Crystal record: AuSbCl2I2 (P3m1)

This crystal was built from AgSbCl2I2 (P3m1; itself made from CdI2 by substitution) by replacing Ag by Au.

GPAW relaxed the cell in PBE+D3(BJ), with GPAW's PBE PAW data sets, plane waves to 550 eV, Gaussian smearing of 0.1 eV, D3(BJ) dispersion.

Computing times, on virtual CPUs of a shared server
Method | k-points | One run
PBE+D3(BJ) (GPAW) | 10×10×4 | 3.3 min on 2 CPUs
r2SCAN+rVV10 (VASP) | 10×10×4 | not given
One run is the wall time to compute the 6-atom cell from scratch, at fixed geometry with those k-points, plus any analysis of its bands, orbitals and charges, which differs between methods.

A machine-learned potential finds that this structure, once disturbed, distorts and gains at least 199 meV per atom. The density of states is a broadened average over interpolated bands, and can be 20% or more from the value at the Fermi level itself. The formation energy's elemental references include the I2 molecule.

The crystal is trigonal (P3m1). Its primitive cell in extended XYZ format, in Å:
6
Lattice="4.3381 0 0 -2.1691 3.7569 0 0 0 10.8283" pbc="T T T"
Cl 2.169 1.252 4.052
Cl 0 2.505 9.303
Au 2.169 1.252 0.003
Sb 0 2.505 5.318
I 0 0 7.071
I 0 0 1.323

Property | PBE+D3(BJ)
Formation energy (eV/atom) | −0.327
Volume per atom (Å³) | 29.41
Density of states at E_F (states/eV per atom) | 0.63

It has no band gap in PBE+D3(BJ), and the states at the Fermi level are mainly Au d and I p.